Relaxed structures: TiTaGe2Si2

Films of TiTaGe2Si2 with (100) faces were cut to different thicknesses. Each has the bulk's composition, and bare surfaces. Indices refer to the conventional cell of the ordered crystal (C2). The in-plane lattice was held at the bulk's, and all atoms relaxed.

The (100) surface of TiTaGe2Si2 (C2), 4.2 Å film, relaxed in PBEsol:
12
Lattice="4.9777 0 0 0 8.417 0 0 0 15.1242" pbc="T T F"
Si 4.03 3.9 6.287
Ge 3.655 0.483 6.363
Si 2.047 2.453 6.355
Ge 1.099 5.767 6.405
Ti 1.163 8.364 6.785
Ta 3.559 6.388 7.096
Ta 0.004 2.179 8.028
Ti 2.4 4.156 8.339
Ge 2.464 1.558 8.719
Ge 4.886 4.692 8.761
Si 1.516 6.661 8.769
Si 4.51 8.109 8.837

The (100) surface of TiTaGe2Si2 (C2), 10.6 Å film, relaxed in PBEsol:
30
Lattice="4.9777 0 0 0 8.417 0 0 0 21.4969" pbc="T T F"
Ge 3.652 0.612 6.343
Ge 1.199 5.705 6.255
Si 1.337 2.719 6.483
Si 3.753 3.634 6.487
Ta 3.657 6.327 6.624
Ti 1.134 8.391 6.594
Ge 4.877 4.932 8.545
Ge 2.378 1.342 8.564
Ta 4.838 2.123 8.583
Ti 2.346 4.191 8.61
Si 2.298 7.067 8.608
Si 4.79 7.677 8.622
Ge 1.074 0.724 10.748
Si 3.563 2.88 10.748
Si 1.074 3.474 10.748
Ge 3.563 5.534 10.748
Ta 1.074 6.33 10.748
Ti 3.563 8.394 10.748
Ge 4.748 1.342 12.933
Ta 2.288 2.123 12.914
Ti 4.781 4.191 12.887
Si 4.828 7.067 12.889
Si 2.336 7.677 12.875
Ge 2.25 4.932 12.952
Ta 3.47 6.327 14.873
Ti 1.015 8.391 14.903
Si 0.812 2.719 15.014
Si 3.374 3.634 15.01
Ge 3.474 0.612 15.153
Ge 0.95 5.705 15.242
